Relaxed structures: MgIn5O8

In MgIn5O8, every Mg atom was replaced by Be, Ca or Sr. Each began in the structure of MgIn5O8, and the atoms and the lattice relaxed within its symmetry.

MgIn5O8 (F-43m), relaxed in N12 (VASP):
{"group": "F-43m", "cell": {"a": 9.076}, "sites": [["In", "4c", 0.25, 0.25, 0.25], ["In", "16e", 0.1264, 0.1264, 0.6264], ["Mg", "4a", 0, 0, 0], ["O", "16e", 0.1145, 0.1145, 0.3855], ["O", "16e", 0.1313, 0.1313, 0.8687]]}

BeIn5O8 (F-43m), unstable to distortion according to a learned potential, relaxed in PBEsol (VASP):
{"group": "F-43m", "cell": {"a": 8.917}, "sites": [["Be", "4a", 0, 0, 0], ["In", "4c", 0.25, 0.25, 0.25], ["In", "16e", 0.1285, 0.1285, 0.6285], ["O", "16e", 0.1151, 0.1151, 0.3849], ["O", "16e", 0.1181, 0.1181, 0.8819]]}

BeIn5O8 (F-43m), unstable to distortion according to a learned potential, relaxed in N12 (VASP):
{"group": "F-43m", "cell": {"a": 8.883}, "sites": [["Be", "4a", 0, 0, 0], ["In", "4c", 0.25, 0.25, 0.25], ["In", "16e", 0.1285, 0.1285, 0.6285], ["O", "16e", 0.1151, 0.1151, 0.3849], ["O", "16e", 0.1183, 0.1183, 0.8817]]}

CaIn5O8 (F-43m), relaxed in PBEsol (VASP):
{"group": "F-43m", "cell": {"a": 9.278}, "sites": [["Ca", "4a", 0, 0, 0], ["In", "4c", 0.25, 0.25, 0.25], ["In", "16e", 0.1262, 0.1262, 0.6262], ["O", "16e", 0.1142, 0.1142, 0.3858], ["O", "16e", 0.1387, 0.1387, 0.8613]]}

CaIn5O8 (F-43m), relaxed in N12 (VASP):
{"group": "F-43m", "cell": {"a": 9.241}, "sites": [["Ca", "4a", 0, 0, 0], ["In", "4c", 0.25, 0.25, 0.25], ["In", "16e", 0.1262, 0.1262, 0.6262], ["O", "16e", 0.1139, 0.1139, 0.3861], ["O", "16e", 0.139, 0.139, 0.861]]}

SrIn5O8 (F-43m), relaxed in PBEsol (VASP):
{"group": "F-43m", "cell": {"a": 9.376}, "sites": [["In", "4c", 0.25, 0.25, 0.25], ["In", "16e", 0.1263, 0.1263, 0.6263], ["O", "16e", 0.114, 0.114, 0.386], ["O", "16e", 0.1427, 0.1427, 0.8573], ["Sr", "4a", 0, 0, 0]]}

SrIn5O8 (F-43m), relaxed in N12 (VASP):
{"group": "F-43m", "cell": {"a": 9.343}, "sites": [["In", "4c", 0.25, 0.25, 0.25], ["In", "16e", 0.1263, 0.1263, 0.6263], ["O", "16e", 0.1134, 0.1134, 0.3866], ["O", "16e", 0.143, 0.143, 0.857], ["Sr", "4a", 0, 0, 0]]}
